Monoclinic Pb4Cd2Te5Se from first principles

This crystal was derived from Pb2CdS3 (Immm; itself made from PbS by substitution) by replacing S by Se, then replacing 83.3% of the Se by Te in an ordered pattern.

r2SCAN: meta-GGA DFT (our DFT code), gave the structure
HSE06: hybrid DFT (our DFT code), relaxed for itself
PBEsol: plane-wave DFT (our DFT code), relaxed for itself

Computing times, on virtual CPUs of a shared AMD EPYC server
Method | k-points | One run
r2SCAN (our DFT code) | 6×6×5 | 3.1 min on 2 CPUs
PBEsol (our DFT code) | 6×6×5 | 88 s on 2 CPUs
v2-sregTM (VASP) | 6×6×5 | not given
HSE06 (our DFT code) | 6×6×5 | 81 s on 16 CPUs
One run is the wall time to compute the 12-atom cell from scratch, at fixed geometry with those k-points, plus any analysis of its bands, orbitals and charges, which differs between methods.

A machine-learned potential finds that this structure, once disturbed, distorts and gains at least 8 meV per atom. Spin-orbit coupling is left out of the properties listed below, though the crystal holds Pb and Te.

The crystal is monoclinic (C2/m). Its primitive cell in extended XYZ format, in Å:
12
Lattice="-2.2198 -3.2282 6.6668 2.2198 3.2282 6.6668 -4.4363 6.4541 0" pbc="T T T"
Te -2.219 -0.001 8.74
Te -2.217 6.455 8.678
Te -2.219 -0.001 4.593
Te -2.217 6.455 4.655
Te 0.001 3.228 6.667
Se -4.437 3.226 6.667
Cd -4.406 0.03 6.667
Cd -0.032 -0.031 6.667
Pb -2.301 3.219 8.823
Pb -4.353 6.462 2.157
Pb -4.353 6.462 11.177
Pb -2.301 3.219 4.51

Property | r2SCAN | HSE06 | PBEsol
Band gap (eV) | 0.21 | 0.38 | 0.00
Formation energy (eV/atom) | −0.488 | −0.454 | −0.346
Volume per atom (Å³) | 31.83 | 31.66 | 30.52
Bulk modulus (GPa) | 45 | n/a | 48

r2SCAN+SOC in our DFT code has no result, as its electronic state failed the program's own checks.

At 0 K, the machine-learned potential PET-MAD-S 1.6 finds it unstable, with imaginary vibration at the zone centre (down to 58i cm⁻¹).